Relaxed structures: W2Mo

Biaxial strain was applied to W2Mo in the (001) plane. Positive strain is tensile. Indices refer to the conventional cell of the ordered crystal (Cmme). On the cubic axes of the simpler crystal in which Mo and W aren't told apart, (001) is of the type {110}. The atoms and the rest of the lattice relaxed, so that the only stress is the imposed one.

W2Mo (Cmme), relaxed in r2SCAN (VASP):
{"group": "Cmme", "cell": {"a": 3.168, "b": 4.492, "c": 13.391}, "sites": [["Mo", "4g", 0, 0.25, 0.9171], ["W", "4g", 0, 0.25, 0.2493], ["W", "4g", 0, 0.25, 0.5836]]}

W2Mo (Cmme), +1.2% biaxial strain in the (001) plane, relaxed in r2SCAN (VASP):
{"group": "Cmme", "cell": {"a": 3.206, "b": 4.546, "c": 13.265}, "sites": [["Mo", "4g", 0, 0.25, 0.9172], ["W", "4g", 0, 0.25, 0.2492], ["W", "4g", 0, 0.25, 0.5836]]}

W2Mo (Cmme), +1.2% biaxial strain in the (001) plane, relaxed in LDA (VASP):
{"group": "Cmme", "cell": {"a": 3.173, "b": 4.495, "c": 13.122}, "sites": [["Mo", "4g", 0, 0.25, 0.0825], ["W", "4g", 0, 0.25, 0.4162], ["W", "4g", 0, 0.25, 0.7512]]}

W2Mo (Cmme), +2.4% biaxial strain in the (001) plane, relaxed in r2SCAN (VASP):
{"group": "Cmme", "cell": {"a": 3.244, "b": 4.6, "c": 13.14}, "sites": [["Mo", "4g", 0, 0.25, 0.0829], ["W", "4g", 0, 0.25, 0.4163], ["W", "4g", 0, 0.25, 0.7509]]}

W2Mo (Cmme), +2.4% biaxial strain in the (001) plane, relaxed in LDA (VASP):
{"group": "Cmme", "cell": {"a": 3.211, "b": 4.549, "c": 12.99}, "sites": [["Mo", "4g", 0, 0.25, 0.9175], ["W", "4g", 0, 0.25, 0.2487], ["W", "4g", 0, 0.25, 0.5838]]}

W2Mo (Cmme), +3.6% biaxial strain in the (001) plane, relaxed in r2SCAN (VASP):
{"group": "Cmme", "cell": {"a": 3.282, "b": 4.654, "c": 13.011}, "sites": [["Mo", "4g", 0, 0.25, 0.9171], ["W", "4g", 0, 0.25, 0.2491], ["W", "4g", 0, 0.25, 0.5837]]}

W2Mo (Cmme), +3.6% biaxial strain in the (001) plane, relaxed in LDA (VASP):
{"group": "Cmme", "cell": {"a": 3.248, "b": 4.602, "c": 12.86}, "sites": [["Mo", "4g", 0, 0.25, 0.9175], ["W", "4g", 0, 0.25, 0.2487], ["W", "4g", 0, 0.25, 0.5838]]}

W2Mo (Cmme), +3.6% biaxial strain in the (001) plane, other dimensions held, relaxed in r2SCAN (VASP):
{"group": "Cmme", "cell": {"a": 3.282, "b": 4.654, "c": 13.391}, "sites": [["Mo", "4g", 0, 0.25, 0.9168], ["W", "4g", 0, 0.25, 0.2496], ["W", "4g", 0, 0.25, 0.5835]]}

W2Mo (Cmme), +3.6% biaxial strain in the (001) plane, other dimensions held, relaxed in LDA (VASP):
{"group": "Cmme", "cell": {"a": 3.248, "b": 4.602, "c": 13.257}, "sites": [["Mo", "4g", 0, 0.25, 0.9171], ["W", "4g", 0, 0.25, 0.2492], ["W", "4g", 0, 0.25, 0.5836]]}
